RbTlHfF6 (P312)

RbTlHfF6 was derived from CsTlZrF6 (P312) by replacing Zr by Hf, then replacing Cs by Rb.

Method
Structure relaxed by r2SCAN in our DFT code. Also run on that structure: the hybrid HSE06 (our DFT code). Relaxed separately: PBEsol (our DFT code).

Computing times, on virtual CPUs of a shared AMD EPYC server
Method | k-points | One run
r2SCAN (our DFT code) | 4×4×4 | 33 s on 1 CPU
PBEsol (our DFT code) | 4×4×4 | 21 s on 1 CPU
SCAN (VASP) | 4×4×4 | not given
HSE06 (our DFT code) | 2×2×2 | 27 s on 1 CPU
HSEsol (VASP) | 2×2×2 | not given
HSE06+BSE (VASP) | 4×4×4 | not given
One run is the wall time to compute the 9-atom cell from scratch, at fixed geometry with those k-points, plus any analysis of its bands, orbitals and charges, which differs between methods. The time of a method with +BSE in its name includes its semilocal bands and screening, but not the run whose gap it borrows.

A machine-learned potential finds that this structure, once disturbed, distorts and gains at least 11 meV per atom. Spin-orbit coupling is left out of the properties listed below, though the crystal holds Tl.

Properties
Property | Method and value
Band gap (eV) | r2SCAN gives 5.41, HSE06 gives 6.16, PBEsol gives 5.09
Formation energy (eV/atom) | r2SCAN gives −3.389, PBEsol gives −3.141
Volume per atom (Å³) | r2SCAN gives 21.37, PBEsol gives 21.70
Bulk modulus (GPa) | PBEsol gives 16
Harmonic-mean electron mass (m_e) | r2SCAN gives 1.233, PBEsol gives 1.280
Long-wavelength refractive index | r2SCAN gives 1.46, PBEsol gives 1.48

In r2SCAN the gap is indirect; the valence edge is mainly Tl s and F p; the conduction edge is mainly Tl p. LDA in the program GPAW disagrees on the volume per atom, giving 19.12 Å³. Excitons were added by the Bethe-Salpeter equation (HSE06+BSE, in VASP), on PBEsol bands moved rigidly to the gap of HSE06. In tests, such excitons' binding energies lay up to 35% above those of published calculations. The ions are held still. In a polar crystal their screening weakens the real binding, at times severalfold if it is well under 1 eV. The equation's k-mesh and limited bands can put its refractive index 5% off, or 10% near the absorption edge. HSE06's gap is often 1 to 3 eV too narrow in a wide-gap crystal, and about 1 eV in a thin film, which puts the excitons too low by as much, and an index up to 15% too high. In HSE06+BSE, the lowest direct exciton's binding energy is 1.76 eV, the lowest bright exciton's energy is 4.54 eV and the mean refractive index at 589 nm is 1.67. The binding energy counts from the smallest direct gap, and that exciton is bright.

Stability
At 0 K, r2SCAN finds it unstable, with imaginary vibration at the zone centre (down to 36i cm⁻¹).

Structure
The crystal is trigonal (P312). Its primitive cell in fractional coordinates:
a, b, c = 6.555, 6.555, 5.167 Å; α, β, γ = 90°, 90°, 120°
F 0.4095 0.0815 0.7165
F 0.9185 0.328 0.7165
F 0.672 0.5905 0.7165
F 0.9185 0.5905 0.2835
F 0.672 0.0815 0.2835
F 0.4095 0.328 0.2835
Hf 0.6667 0.3333 0.5
Rb 0 0 0
Tl 0.3333 0.6667 0.5

Rb has 6 F at 2.86 Å; Hf has 6 F at 2.01 Å; Tl has 6 F at 2.75 Å.